Relaxed structures: SrGeF6

In SrGeF6, every Ge atom was replaced by Ti or Pb. Each began in the structure of SrGeF6, and the atoms and the lattice relaxed within its symmetry.

SrGeF6 (Fm-3m), relaxed in WC (GPAW):
{"group": "Fm-3m", "cell": {"a": 8.421}, "sites": [["F", "24e", 0, 0, 0.2843], ["Ge", "4b", 0, 0, 0.5], ["Sr", "4a", 0, 0, 0]]}

SrGeF6 (Fm-3m), relaxed in SCAN+rVV10 (VASP):
{"group": "Fm-3m", "cell": {"a": 8.386}, "sites": [["F", "24e", 0, 0, 0.2853], ["Ge", "4b", 0, 0, 0.5], ["Sr", "4a", 0, 0, 0]]}

SrTiF6 (Fm-3m), relaxed in WC (GPAW):
{"group": "Fm-3m", "cell": {"a": 8.554}, "sites": [["F", "24e", 0, 0, 0.2808], ["Sr", "4a", 0, 0, 0], ["Ti", "4b", 0, 0, 0.5]]}

SrPbF6 (Fm-3m), relaxed in PBEsol (VASP):
{"group": "Fm-3m", "cell": {"a": 8.938}, "sites": [["F", "24e", 0, 0, 0.2675], ["Pb", "4b", 0, 0, 0.5], ["Sr", "4a", 0, 0, 0]]}

SrPbF6 (Fm-3m), relaxed in WC (GPAW):
{"group": "Fm-3m", "cell": {"a": 8.932}, "sites": [["F", "24e", 0, 0, 0.268], ["Pb", "4b", 0, 0, 0.5], ["Sr", "4a", 0, 0, 0]]}

SrPbF6 (Fm-3m), relaxed in SCAN+rVV10 (VASP):
{"group": "Fm-3m", "cell": {"a": 8.92}, "sites": [["F", "24e", 0, 0, 0.2682], ["Pb", "4b", 0, 0, 0.5], ["Sr", "4a", 0, 0, 0]]}

SrTiF6 (Fm-3m), held on the lattice of SrGeF6, relaxed in HSE06 (VASP):
{"group": "Fm-3m", "cell": {"a": 8.433}, "sites": [["F", "24e", 0, 0, 0.28], ["Sr", "4a", 0, 0, 0], ["Ti", "4b", 0, 0, 0.5]]}

SrTiF6 (Fm-3m), held on the lattice of SrGeF6, relaxed in PBEsol (VASP):
{"group": "Fm-3m", "cell": {"a": 8.407}, "sites": [["F", "24e", 0, 0, 0.2789], ["Sr", "4a", 0, 0, 0], ["Ti", "4b", 0, 0, 0.5]]}

SrTiF6 (Fm-3m), held on the lattice of SrGeF6, relaxed in r2SCAN (VASP):
{"group": "Fm-3m", "cell": {"a": 8.42}, "sites": [["F", "24e", 0, 0, 0.2791], ["Sr", "4a", 0, 0, 0], ["Ti", "4b", 0, 0, 0.5]]}

SrTiF6 (Fm-3m), held on the lattice of SrGeF6, relaxed in WC (GPAW):
{"group": "Fm-3m", "cell": {"a": 8.421}, "sites": [["F", "24e", 0, 0, 0.2789], ["Sr", "4a", 0, 0, 0], ["Ti", "4b", 0, 0, 0.5]]}
